Relaxed structures: Ge2As2Te5

The amount of Pd in Ge2As2Te5 was varied, by putting it in place of one Ge atom in cells of 36 and 18 atoms. In each cell the atoms and the lattice relaxed.

Ge2As2Te5 (P-3m1), relaxed in optB88-vdW (CP2K):
{"group": "P-3m1", "cell": {"a": 4.223, "c": 17.087}, "sites": [["As", "2c", 0, 0, 0.321], ["Ge", "2d", "1/3", "2/3", 0.1063], ["Te", "1a", 0, 0, 0], ["Te", "2d", "1/3", "2/3", 0.4123], ["Te", "2d", "1/3", "2/3", 0.79]]}

Pd substituting for Ge in Ge2As2Te5 (P-3m1), 12.5% Pd, relaxed in r2SCAN+rVV10 (our DFT code):
{"group": "P3m1", "cell": {"a": 8.158, "c": 16.635}, "sites": [["As", "1b", "1/3", "2/3", 0.3026], ["As", "1b", "1/3", "2/3", 0.696], ["As", "3d", 0.3285, 0.1642, 0.6747], ["As", "3d", 0.3368, 0.1684, 0.322], ["Ge", "1c", "2/3", "1/3", 0.9151], ["Ge", "3d", 0.0022, 0.5011, 0.107], ["Ge", "3d", 0.1675, 0.3349, 0.8926], ["Pd", "1a", 0, 0, 0.1055], ["Te", "1a", 0, 0, 0.4153], ["Te", "1a", 0, 0, 0.7912], ["Te", "1b", "1/3", "2/3", 0.9994], ["Te", "1c", "2/3", "1/3", 0.2088], ["Te", "1c", "2/3", "1/3", 0.5826], ["Te", "3d", 0.0048, 0.5024, 0.4108], ["Te", "3d", 0.1621, 0.3242, 0.2031], ["Te", "3d", 0.1683, 0.3367, 0.5861], ["Te", "3d", 0.3219, 0.161, 0.0038], ["Te", "3d", 0.5012, 0.0025, 0.7944]]}

Pd substituting for Ge in Ge2As2Te5 (P-3m1), 12.5% Pd, relaxed in rVV10 (our DFT code):
{"group": "P3m1", "cell": {"a": 8.378, "c": 16.813}, "sites": [["As", "1b", "1/3", "2/3", 0.3067], ["As", "1b", "1/3", "2/3", 0.6932], ["As", "3d", 0.3285, 0.1643, 0.6686], ["As", "3d", 0.3366, 0.1683, 0.3272], ["Ge", "1c", "2/3", "1/3", 0.9173], ["Ge", "3d", 0.003, 0.5015, 0.1087], ["Ge", "3d", 0.1674, 0.3348, 0.8903], ["Pd", "1a", 0, 0, 0.1077], ["Te", "1a", 0, 0, 0.4206], ["Te", "1a", 0, 0, 0.7871], ["Te", "1b", "1/3", "2/3", 0.9996], ["Te", "1c", "2/3", "1/3", 0.2129], ["Te", "1c", "2/3", "1/3", 0.5758], ["Te", "3d", 0.0052, 0.5026, 0.416], ["Te", "3d", 0.1612, 0.3223, 0.2065], ["Te", "3d", 0.1686, 0.3371, 0.5809], ["Te", "3d", 0.3202, 0.1601, 0.0045], ["Te", "3d", 0.5013, 0.0025, 0.7903]]}

Pd substituting for Ge in Ge2As2Te5 (P-3m1), 12.5% Pd, relaxed in optB88-vdW (CP2K):
{"group": "P3m1", "cell": {"a": 8.383, "c": 16.951}, "sites": [["As", "1b", "1/3", "2/3", 0.3055], ["As", "1b", "1/3", "2/3", 0.6951], ["As", "3d", 0.3278, 0.1639, 0.6702], ["As", "3d", 0.3363, 0.1681, 0.325], ["Ge", "1c", "2/3", "1/3", 0.9193], ["Ge", "3d", 0.0027, 0.5013, 0.1081], ["Ge", "3d", 0.1679, 0.3358, 0.8903], ["Pd", "1a", 0, 0, 0.1077], ["Te", "1a", 0, 0, 0.418], ["Te", "1a", 0, 0, 0.7878], ["Te", "1b", "1/3", "2/3", 0.9997], ["Te", "1c", "2/3", "1/3", 0.2122], ["Te", "1c", "2/3", "1/3", 0.5784], ["Te", "3d", 0.0054, 0.5027, 0.4132], ["Te", "3d", 0.161, 0.322, 0.2059], ["Te", "3d", 0.1686, 0.3372, 0.5834], ["Te", "3d", 0.3199, 0.1599, 0.0047], ["Te", "3d", 0.5015, 0.0031, 0.7913]]}

Pd substituting for Ge in Ge2As2Te5 (P-3m1), 25% Pd, relaxed in r2SCAN+rVV10 (our DFT code):
18
Lattice="4.1047 0 0 -2.0523 3.5547 0 0 0 32.599" pbc="T T T"
Te 0 0 0.263
Pd 0 2.37 1.725
Te 2.052 1.185 3.183
As 0 0 4.947
Te 0 2.37 6.514
Te 2.052 1.185 9.341
As 0 0 10.878
Te 0 2.37 12.782
Ge 2.052 1.185 14.447
Te 0 0 16.251
Ge 0 2.37 17.991
Te 2.052 1.185 19.714
As 0 0 21.559
Te 0 2.37 23.11
Te 2.052 1.185 26.094
As 0 0 27.634
Te 0 2.37 29.489
Ge 2.052 1.185 31.168

Pd substituting for Ge in Ge2As2Te5 (P-3m1), 25% Pd, relaxed in rVV10 (our DFT code):
18
Lattice="4.1791 0 0 -2.0896 3.6192 0 0 0 33.7722" pbc="T T T"
Te 0 0 0.351
Pd 0 2.413 1.789
Te 2.09 1.206 3.263
As 0 0 5.263
Te 0 2.413 6.849
Te 2.09 1.206 9.763
As 0 0 11.326
Te 0 2.413 13.307
Ge 2.09 1.206 15.018
Te 0 0 16.912
Ge 0 2.413 18.68
Te 2.09 1.206 20.504
As 0 0 22.369
Te 0 2.413 23.972
Te 2.09 1.206 26.811
As 0 0 28.38
Te 0 2.413 30.417
Ge 2.09 1.206 32.088

Pd substituting for Ge in Ge2As2Te5 (P-3m1), 25% Pd, relaxed in optB88-vdW (CP2K):
18
Lattice="4.1785 0 0 -2.0893 3.6187 0 0 0 34.1029" pbc="T T T"
Te 0 0 0.352
Pd 0 2.412 1.808
Te 2.089 1.206 3.288
As 0 0 5.286
Te 0 2.412 6.877
Te 2.089 1.206 9.915
As 0 0 11.484
Te 0 2.412 13.447
Ge 2.089 1.206 15.18
Te 0 0 17.063
Ge 0 2.412 18.854
Te 2.089 1.206 20.671
As 0 0 22.55
Te 0 2.412 24.147
Te 2.089 1.206 27.122
As 0 0 28.7
Te 0 2.412 30.72
Ge 2.089 1.206 32.41
